Relaxed structures: Ge7Si3

One point defect at a time was put into Ge7Si3: Si vacancy (site 2 of 3); Ge vacancy (site 5 of 7). The perfect cell has 30 atoms. Its lattice was held, and the atoms relaxed.

A neutral Si vacancy (site 2 of 3) in Ge7Si3 (R3m), 30-atom cell, relaxed in PBE (GPAW):
29
Lattice="-0.0004 0 6.95 0.0002 -6.0189 -3.475 16.3598 2.0063 -1.1575" pbc="T T T"
Ge 3.274 -4.013 -2.325
Ge 5.792 -4.012 -2.333
Si 15.353 -4.011 -2.281
Ge 12.879 -4.007 -2.126
Ge 16.197 -2 -1.161
Ge 9.226 -2.06 -1.127
Ge 6.69 -2.034 -1.142
Ge 2.377 -4.004 -0.005
Si 10.321 -4.013 0.001
Ge 2.355 -0.001 0.011
Si 9.924 0.001 0.001
Si 12.271 0.002 0.004
Ge 12.879 -2.168 1.059
Si 15.352 -2.035 1.141
Ge 3.274 -1.999 1.163
Ge 5.792 -1.992 1.167
Ge 6.688 -4.015 2.281
Ge 9.223 -4.013 2.254
Ge 16.184 -4.013 2.325
Ge 6.688 0.03 2.337
Ge 16.184 -0.006 2.314
Ge 9.223 0.055 2.35
Ge 2.355 -2.016 3.47
Si 9.924 -2.006 3.474
Si 12.271 -2.008 3.472
Ge 12.875 0.159 4.542
Ge 3.25 -0.008 4.638
Ge 5.777 -0.016 4.643
Si 15.351 0.027 4.619

A neutral Ge vacancy (site 5 of 7) in Ge7Si3 (R3m), 30-atom cell, relaxed in PBE (GPAW):
29
Lattice="-0.0004 0 6.95 0.0002 -6.0189 -3.475 16.3598 2.0063 -1.1575" pbc="T T T"
Ge 16.317 -4.005 -4.616
Ge 3.52 -4.053 -2.293
Ge 13.026 -4.015 -2.315
Si 15.496 -4.029 -2.307
Ge 6.462 -2.304 -1.363
Ge 9.007 -2.014 -1.18
Ge 16.317 -2.017 -1.172
Ge 2.486 -4.036 -0.008
Si 9.828 -4 -0.004
Si 12.214 -4.011 0.009
Ge 2.486 -0.004 0.024
Si 9.828 0.011 -0.008
Si 12.214 -0.006 -0.005
Ge 5.848 -2.002 1.137
Ge 3.347 -2.029 1.166
Ge 13.05 -2.004 1.153
Si 15.507 -2.014 1.158
Ge 6.406 0.339 2.121
Ge 9.007 -3.997 2.335
Ge 8.979 0.043 2.292
Ge 16.328 -0.025 2.332
Ge 6.462 -3.984 2.677
Ge 2.511 -2.054 3.503
Si 9.832 -1.983 3.462
Si 12.223 -1.991 3.467
Ge 3.347 -0.018 4.649
Ge 5.848 0.021 4.641
Ge 13.05 0.007 4.635
Si 15.507 -0.002 4.641
